Relaxed structures: SrPdAs

In SrPdAs, one Pd atom in 8 was replaced by Co, Ag or Cd. All runs used one cell of 24 atoms, in which the atoms and the lattice relaxed.

SrPdAs (P63/mmc), relaxed in r2SCAN:
{"group": "P6_3/mmc", "cell": {"a": 4.28, "c": 8.976}, "sites": [["As", "2c", "1/3", "2/3", 0.25], ["Pd", "2d", "1/3", "2/3", 0.75], ["Sr", "2a", 0, 0, 0]]}

SrPdAs (P63/mmc), relaxed in HSE06:
{"group": "P6_3/mmc", "cell": {"a": 4.276, "c": 9.01}, "sites": [["As", "2d", "1/3", "2/3", 0.75], ["Pd", "2c", "1/3", "2/3", 0.25], ["Sr", "2a", 0, 0, 0]]}

Co substituting for Pd in SrPdAs (P63/mmc), 1 in 8, spin-polarized, relaxed in r2SCAN:
{"group": "P-6m2", "cell": {"a": 8.552, "c": 8.91}, "sites": [["As", "1b", 0, 0, 0.5], ["As", "1e", "2/3", "1/3", 0], ["As", "3j", 0.1568, 0.3135, 0], ["As", "3k", 0.0011, 0.5005, 0.5], ["Co", "1a", 0, 0, 0], ["Pd", "1f", "2/3", "1/3", 0.5], ["Pd", "3j", 0.0066, 0.5033, 0], ["Pd", "3k", 0.1668, 0.3336, 0.5], ["Sr", "2h", "1/3", "2/3", 0.2483], ["Sr", "6n", 0.337, 0.1685, 0.2523]]}

Co substituting for Pd in SrPdAs (P63/mmc), 1 in 8, spin-polarized, relaxed in PBEsol:
{"group": "P-6m2", "cell": {"a": 8.461, "c": 8.829}, "sites": [["As", "1b", 0, 0, 0.5], ["As", "1e", "2/3", "1/3", 0], ["As", "3j", 0.1562, 0.3123, 0], ["As", "3k", 0.0006, 0.5003, 0.5], ["Co", "1a", 0, 0, 0], ["Pd", "1f", "2/3", "1/3", 0.5], ["Pd", "3j", 0.0078, 0.5039, 0], ["Pd", "3k", 0.1669, 0.3338, 0.5], ["Sr", "2h", "1/3", "2/3", 0.2475], ["Sr", "6n", 0.3353, 0.1676, 0.251]]}

Co substituting for Pd in SrPdAs (P63/mmc), 1 in 8, spin-polarized, relaxed in HSE06:
{"group": "P-6m2", "cell": {"a": 8.557, "c": 8.939}, "sites": [["As", "1b", 0, 0, 0.5], ["As", "1e", "2/3", "1/3", 0], ["As", "3j", 0.1586, 0.3172, 0], ["As", "3k", 0.001, 0.5005, 0.5], ["Co", "1a", 0, 0, 0], ["Pd", "1f", "2/3", "1/3", 0.5], ["Pd", "3j", 0.005, 0.5025, 0], ["Pd", "3k", 0.1668, 0.3335, 0.5], ["Sr", "2h", "1/3", "2/3", 0.2476], ["Sr", "6n", 0.3375, 0.1688, 0.2518]]}

Ag substituting for Pd in SrPdAs (P63/mmc), 1 in 8, relaxed in r2SCAN:
{"group": "P-6m2", "cell": {"a": 8.615, "c": 8.92}, "sites": [["Ag", "1a", 0, 0, 0], ["As", "1b", 0, 0, 0.5], ["As", "1e", "2/3", "1/3", 0], ["As", "3j", 0.1707, 0.3413, 0], ["As", "3k", 0.0004, 0.5002, 0.5], ["Pd", "1f", "2/3", "1/3", 0.5], ["Pd", "3j", 0.501, 0.0019, 0], ["Pd", "3k", 0.1664, 0.3329, 0.5], ["Sr", "2h", "1/3", "2/3", 0.2499], ["Sr", "6n", 0.3375, 0.1688, 0.2504]]}

Ag substituting for Pd in SrPdAs (P63/mmc), 1 in 8, relaxed in PBEsol:
{"group": "P-6m2", "cell": {"a": 8.54, "c": 8.825}, "sites": [["Ag", "1a", 0, 0, 0], ["As", "1b", 0, 0, 0.5], ["As", "1e", "2/3", "1/3", 0], ["As", "3j", 0.1707, 0.3413, 0], ["As", "3k", 0.0004, 0.5002, 0.5], ["Pd", "1f", "2/3", "1/3", 0.5], ["Pd", "3j", 0.501, 0.0021, 0], ["Pd", "3k", 0.1664, 0.3328, 0.5], ["Sr", "2h", "1/3", "2/3", 0.2499], ["Sr", "6n", 0.3373, 0.1687, 0.2503]]}

Ag substituting for Pd in SrPdAs (P63/mmc), 1 in 8, relaxed in HSE06:
{"group": "P-6m2", "cell": {"a": 8.61, "c": 8.95}, "sites": [["Ag", "1a", 0, 0, 0], ["As", "1b", 0, 0, 0.5], ["As", "1e", "2/3", "1/3", 0], ["As", "3j", 0.1711, 0.3421, 0], ["As", "3k", 0.0004, 0.5002, 0.5], ["Pd", "1f", "2/3", "1/3", 0.5], ["Pd", "3j", 0.501, 0.0019, 0], ["Pd", "3k", 0.1664, 0.3328, 0.5], ["Sr", "2h", "1/3", "2/3", 0.2498], ["Sr", "6n", 0.3378, 0.1689, 0.2504]]}

Cd substituting for Pd in SrPdAs (P63/mmc), 1 in 8, relaxed in r2SCAN:
{"group": "P-6m2", "cell": {"a": 8.654, "c": 8.904}, "sites": [["As", "1b", 0, 0, 0.5], ["As", "1e", "2/3", "1/3", 0], ["As", "3j", 0.1716, 0.3432, 0], ["As", "3k", 0.0014, 0.5007, 0.5], ["Cd", "1a", 0, 0, 0], ["Pd", "1f", "2/3", "1/3", 0.5], ["Pd", "3j", 0.5014, 0.0029, 0], ["Pd", "3k", 0.1662, 0.3325, 0.5], ["Sr", "2h", "1/3", "2/3", 0.2521], ["Sr", "6n", 0.3423, 0.1712, 0.2551]]}

Cd substituting for Pd in SrPdAs (P63/mmc), 1 in 8, relaxed in PBEsol:
{"group": "P-6m2", "cell": {"a": 8.576, "c": 8.817}, "sites": [["As", "1b", 0, 0, 0.5], ["As", "1e", "2/3", "1/3", 0], ["As", "3j", 0.1722, 0.3444, 0], ["As", "3k", 0.0014, 0.5007, 0.5], ["Cd", "1a", 0, 0, 0], ["Pd", "1f", "2/3", "1/3", 0.5], ["Pd", "3j", 0.5015, 0.003, 0], ["Pd", "3k", 0.1662, 0.3324, 0.5], ["Sr", "2h", "1/3", "2/3", 0.2523], ["Sr", "6n", 0.342, 0.171, 0.255]]}

Cd substituting for Pd in SrPdAs (P63/mmc), 1 in 8, relaxed in HSE06:
{"group": "P-6m2", "cell": {"a": 8.653, "c": 8.919}, "sites": [["As", "1b", 0, 0, 0.5], ["As", "1e", "2/3", "1/3", 0], ["As", "3j", 0.1714, 0.3429, 0], ["As", "3k", 0.0015, 0.5007, 0.5], ["Cd", "1a", 0, 0, 0], ["Pd", "1f", "2/3", "1/3", 0.5], ["Pd", "3j", 0.5013, 0.0025, 0], ["Pd", "3k", 0.1662, 0.3324, 0.5], ["Sr", "2h", "1/3", "2/3", 0.2517], ["Sr", "6n", 0.3428, 0.1714, 0.255]]}
